Relaxed structures: SiTe

Sheets with different numbers of (010) layers were taken from layered SiTe, stacked as in the bulk. Each sheet stands free in vacuum, and its atoms and in-plane lattice relaxed.

SiTe (Cmc21), relaxed in optPBE-vdW (VASP):
{"group": "Cmc2_1", "cell": {"a": 3.899, "b": 14.959, "c": 4.114}, "sites": [["Si", "4a", 0, 0.0411, 0.4964], ["Te", "4a", 0, 0.35, 0.8942]]}

A sheet of SiTe (Cmc21), 1 layer, relaxed in optPBE-vdW (VASP):
4
Lattice="3.8686 0 0 0 4.1117 0 0 0 17.4821" pbc="T T F"
Te 1.934 2.483 6.494
Si 0 2.078 8.128
Si 0 0.023 9.354
Te 1.934 0.427 10.988

A sheet of SiTe (Cmc21), 2 layers, relaxed in optPBE-vdW (VASP):
8
Lattice="3.8844 0 0 0 4.1127 0 0 0 24.7455" pbc="T T F"
Te 1.942 2.482 6.373
Si 0 2.075 8.002
Si 0 0.017 9.229
Te 1.942 0.438 10.862
Te 0 2.495 13.883
Si 1.942 2.074 15.517
Si 1.942 0.018 16.744
Te 0 0.426 18.372

A sheet of SiTe (Cmc21), 3 layers, relaxed in optPBE-vdW (VASP):
12
Lattice="3.8895 0 0 0 4.1137 0 0 0 32.0088" pbc="T T F"
Te 1.945 2.482 6.252
Si 0 2.076 7.879
Si 0 0.018 9.106
Te 1.945 0.438 10.739
Te 0 2.493 13.758
Si 1.945 2.071 15.39
Si 1.945 0.014 16.618
Te 0 0.436 18.251
Te 1.945 2.495 21.27
Si 0 2.075 22.903
Si 0 0.019 24.13
Te 1.945 0.425 25.757
